Relaxed structures: SrNiAl2

The amount of Ag in SrNiAl2 was varied, by putting it in place of one Ni atom in cells of 52, 32 and 16 atoms. In each cell the atoms and the lattice relaxed.

SrNiAl2 (R3m), relaxed in HSEsol:
{"group": "R3m", "cell": {"a": 4.229, "c": 16.78}, "sites": [["Al", "3a", 0, 0, 0.5251], ["Al", "3a", 0, 0, 0.808], ["Ni", "3a", 0, 0, 0.1779], ["Sr", "3a", 0, 0, 0.0009]]}

SrNiAl2 (R3m), relaxed in HSE06:
{"group": "R3m", "cell": {"a": 4.263, "c": 16.963}, "sites": [["Al", "3a", 0, 0, 0.1916], ["Al", "3a", 0, 0, 0.4756], ["Ni", "3a", 0, 0, 0.8217], ["Sr", "3a", 0, 0, 0.9991]]}

Ag substituting for Ni in SrNiAl2 (R3m), 7.69% Ag, relaxed in r2SCAN:
{"group": "R3", "cell": {"a": 15.368, "c": 17.077}, "sites": [["Ag", "3a", 0, 0, 0.4999], ["Al", "3a", 0, 0, 0.1154], ["Al", "3a", 0, 0, 0.8319], ["Al", "9b", 0.026, 0.5894, 0.4995], ["Al", "9b", 0.0295, 0.5924, 0.7805], ["Al", "9b", 0.051, 0.179, 0.1666], ["Al", "9b", 0.0531, 0.186, 0.4467], ["Al", "9b", 0.1027, 0.3594, 0.782], ["Al", "9b", 0.1032, 0.3614, 0.502], ["Al", "9b", 0.1795, 0.1282, 0.7821], ["Al", "9b", 0.1874, 0.1339, 0.4999], ["Ni", "9b", 0.024, 0.589, 0.1519], ["Ni", "9b", 0.0516, 0.1792, 0.819], ["Ni", "9b", 0.1012, 0.3576, 0.1523], ["Ni", "9b", 0.1793, 0.1276, 0.1528], ["Sr", "3a", 0, 0, 0.3071], ["Sr", "9b", 0.0272, 0.5918, 0.9743], ["Sr", "9b", 0.0517, 0.1821, 0.6418], ["Sr", "9b", 0.1037, 0.3593, 0.9745], ["Sr", "9b", 0.1783, 0.1269, 0.9743]]}

Ag substituting for Ni in SrNiAl2 (R3m), 7.69% Ag, relaxed in PBEsol:
{"group": "R3", "cell": {"a": 15.291, "c": 16.833}, "sites": [["Ag", "3a", 0, 0, 0.0386], ["Al", "3a", 0, 0, 0.4246], ["Al", "3a", 0, 0, 0.7053], ["Al", "9b", 0.0261, 0.4361, 0.0914], ["Al", "9b", 0.028, 0.4365, 0.3682], ["Al", "9b", 0.0514, 0.8718, 0.7582], ["Al", "9b", 0.0535, 0.866, 0.037], ["Al", "9b", 0.1032, 0.7439, 0.3706], ["Al", "9b", 0.1038, 0.7409, 0.093], ["Al", "9b", 0.1791, 0.0511, 0.37], ["Al", "9b", 0.1858, 0.0531, 0.0931], ["Ni", "9b", 0.0243, 0.4345, 0.7192], ["Ni", "9b", 0.0517, 0.8724, 0.3853], ["Ni", "9b", 0.1017, 0.7444, 0.7196], ["Ni", "9b", 0.1792, 0.0516, 0.7192], ["Sr", "3a", 0, 0, 0.2318], ["Sr", "9b", 0.0259, 0.437, 0.8976], ["Sr", "9b", 0.0513, 0.8732, 0.5646], ["Sr", "9b", 0.102, 0.7413, 0.8977], ["Sr", "9b", 0.1822, 0.0517, 0.8969]]}

Ag substituting for Ni in SrNiAl2 (R3m), 7.69% Ag, relaxed in HSE06:
{"group": "R3", "cell": {"a": 15.409, "c": 17.045}, "sites": [["Ag", "3a", 0, 0, 0.037], ["Al", "3a", 0, 0, 0.4228], ["Al", "3a", 0, 0, 0.7073], ["Al", "9b", 0.0262, 0.436, 0.0894], ["Al", "9b", 0.0282, 0.4365, 0.3701], ["Al", "9b", 0.0514, 0.8718, 0.7559], ["Al", "9b", 0.0535, 0.8659, 0.0396], ["Al", "9b", 0.1034, 0.7439, 0.3728], ["Al", "9b", 0.1038, 0.7406, 0.0913], ["Al", "9b", 0.179, 0.0511, 0.3724], ["Al", "9b", 0.1861, 0.0532, 0.0917], ["Ni", "9b", 0.0242, 0.4345, 0.7197], ["Ni", "9b", 0.0518, 0.8724, 0.3858], ["Ni", "9b", 0.1017, 0.7444, 0.7202], ["Ni", "9b", 0.1791, 0.0516, 0.7196], ["Sr", "3a", 0, 0, 0.231], ["Sr", "9b", 0.0261, 0.4373, 0.8968], ["Sr", "9b", 0.0515, 0.8733, 0.5636], ["Sr", "9b", 0.1021, 0.7415, 0.8972], ["Sr", "9b", 0.1824, 0.0517, 0.8962]]}

Ag substituting for Ni in SrNiAl2 (R3m), 12.5% Ag, relaxed in r2SCAN:
{"group": "R3m", "cell": {"a": 8.541, "c": 34.22}, "sites": [["Ag", "3a", 0, 0, 0.404], ["Al", "3a", 0, 0, 0.0987], ["Al", "3a", 0, 0, 0.2377], ["Al", "3a", 0, 0, 0.5962], ["Al", "3a", 0, 0, 0.7334], ["Al", "9b", 0.0002, 0.5001, 0.238], ["Al", "9b", 0.0131, 0.5066, 0.737], ["Al", "9b", 0.1667, 0.3334, 0.9292], ["Al", "9b", 0.1732, 0.3464, 0.4307], ["Ni", "3a", 0, 0, 0.9114], ["Ni", "9b", 0.001, 0.5005, 0.4112], ["Ni", "9b", 0.1667, 0.3334, 0.2444], ["Sr", "3a", 0, 0, 0.5005], ["Sr", "3a", 0, 0, 0.9998], ["Sr", "9b", 0.1668, 0.3336, 0.8338], ["Sr", "9b", 0.1676, 0.3351, 0.3326]]}

Ag substituting for Ni in SrNiAl2 (R3m), 12.5% Ag, relaxed in PBEsol:
{"group": "R3m", "cell": {"a": 8.494, "c": 33.79}, "sites": [["Ag", "3a", 0, 0, 0.4041], ["Al", "3a", 0, 0, 0.0999], ["Al", "3a", 0, 0, 0.2368], ["Al", "3a", 0, 0, 0.597], ["Al", "3a", 0, 0, 0.7323], ["Al", "9b", 0.0002, 0.5001, 0.2372], ["Al", "9b", 0.0138, 0.5069, 0.7361], ["Al", "9b", 0.1668, 0.3335, 0.93], ["Al", "9b", 0.1734, 0.3468, 0.4315], ["Ni", "3a", 0, 0, 0.9111], ["Ni", "9b", 0.0012, 0.5006, 0.4111], ["Ni", "9b", 0.1667, 0.3335, 0.2442], ["Sr", "3a", 0, 0, 0.5009], ["Sr", "3a", 0, 0, 0.9997], ["Sr", "9b", 0.1668, 0.3335, 0.8342], ["Sr", "9b", 0.1675, 0.335, 0.3327]]}

Ag substituting for Ni in SrNiAl2 (R3m), 12.5% Ag, relaxed in HSE06:
{"group": "R3m", "cell": {"a": 8.561, "c": 34.217}, "sites": [["Ag", "3a", 0, 0, 0.4031], ["Al", "3a", 0, 0, 0.0988], ["Al", "3a", 0, 0, 0.2382], ["Al", "3a", 0, 0, 0.5959], ["Al", "3a", 0, 0, 0.7334], ["Al", "9b", 0.0001, 0.5, 0.5956], ["Al", "9b", 0.0002, 0.5001, 0.2383], ["Al", "9b", 0.0134, 0.5067, 0.7375], ["Al", "9b", 0.1734, 0.3468, 0.4307], ["Ni", "3a", 0, 0, 0.9116], ["Ni", "9b", 0.0009, 0.5005, 0.4113], ["Ni", "9b", 0.1667, 0.3334, 0.2445], ["Sr", "3a", 0, 0, 0.5002], ["Sr", "3a", 0, 0, 0.9997], ["Sr", "9b", 0.1669, 0.3337, 0.8335], ["Sr", "9b", 0.1679, 0.3357, 0.3325]]}

Ag substituting for Ni in SrNiAl2 (R3m), 25% Ag, relaxed in r2SCAN:
{"group": "R3m", "cell": {"a": 8.591, "c": 17.179}, "sites": [["Ag", "3a", 0, 0, 0.1906], ["Al", "3a", 0, 0, 0.5325], ["Al", "3a", 0, 0, 0.8025], ["Al", "9b", 0.0132, 0.5066, 0.525], ["Al", "9b", 0.1733, 0.3465, 0.1388], ["Ni", "9b", 0.0009, 0.5004, 0.1772], ["Sr", "3a", 0, 0, 0.999], ["Sr", "9b", 0.1676, 0.3351, 0.3333]]}

Ag substituting for Ni in SrNiAl2 (R3m), 25% Ag, relaxed in PBEsol:
{"group": "R3m", "cell": {"a": 8.537, "c": 16.971}, "sites": [["Ag", "3a", 0, 0, 0.1905], ["Al", "3a", 0, 0, 0.5349], ["Al", "3a", 0, 0, 0.8], ["Al", "9b", 0.0135, 0.5067, 0.5268], ["Al", "9b", 0.1734, 0.3468, 0.1372], ["Ni", "9b", 0.0011, 0.5005, 0.1776], ["Sr", "3a", 0, 0, 0.9986], ["Sr", "9b", 0.1674, 0.3348, 0.3329]]}

Ag substituting for Ni in SrNiAl2 (R3m), 25% Ag, relaxed in HSEsol:
{"group": "R3m", "cell": {"a": 8.556, "c": 16.943}, "sites": [["Ag", "3a", 0, 0, 0.1919], ["Al", "3a", 0, 0, 0.5328], ["Al", "3a", 0, 0, 0.8021], ["Al", "9b", 0.0133, 0.5067, 0.5241], ["Al", "9b", 0.1733, 0.3466, 0.1391], ["Ni", "9b", 0.0007, 0.5004, 0.1767], ["Sr", "3a", 0, 0, 0.9991], ["Sr", "9b", 0.1676, 0.3351, 0.3339]]}

Ag substituting for Ni in SrNiAl2 (R3m), 25% Ag, relaxed in HSE06:
{"group": "R3m", "cell": {"a": 8.623, "c": 17.131}, "sites": [["Ag", "3a", 0, 0, 0.1924], ["Al", "3a", 0, 0, 0.532], ["Al", "3a", 0, 0, 0.8028], ["Al", "9b", 0.0133, 0.5067, 0.5235], ["Al", "9b", 0.1733, 0.3466, 0.1393], ["Ni", "9b", 0.0008, 0.5004, 0.177], ["Sr", "3a", 0, 0, 0.9992], ["Sr", "9b", 0.1678, 0.3356, 0.3339]]}
